Trigonal InGa2BAs4 from first principles

InGa2BAs4 was derived from ScAl2BN4 (P3m1; itself made from AlN by substitution) by replacing Al by Ga, then replacing Sc by In, then replacing N by As.

Structure relaxed by r2SCAN in our DFT code. Relaxed separately: the machine-learned potential PET-OMat-S.

Computing times, on virtual CPUs of a shared Intel Xeon (Granite Rapids) server
Method | k-points | One run
r2SCAN (our DFT code) | 11×11×3 | 3.7 min on 1 CPU
r2SCAN (VASP) | 11×11×3 | not given
PET-OMat-S | n/a | under 1 s on 1 CPU
One run is the wall time to compute the 8-atom cell from scratch, at fixed geometry with those k-points, plus any analysis of its bands, orbitals and charges, which differs between methods.

The density of states is a broadened average over interpolated bands, and can be 20% or more from the value at the Fermi level itself.

Method | Formation energy (eV/atom) | Volume per atom (Å³) | Density of states at E_F (states/eV per atom)
r2SCAN | −0.125 | 21.84 | 0.03
PET-OMat-S | −0.013 | 22.65 | n/a

It has no band gap in r2SCAN, and the states at the Fermi level are mainly As p.

At 0 K, PET-OMat-S finds it unstable against strain.

The crystal is trigonal (P3m1). Its primitive cell in extended XYZ format, in Å:
8
Lattice="3.9201 0 0 -1.96 3.3949 0 0 0 13.1315" pbc="T T T"
B 1.96 1.132 13.115
As 0 0 5.822
As 1.96 1.132 2.058
As 0 0 12.467
As 1.96 1.132 9.137
Ga 1.96 1.132 6.692
Ga 0 0 10.007
In 0 0 3.21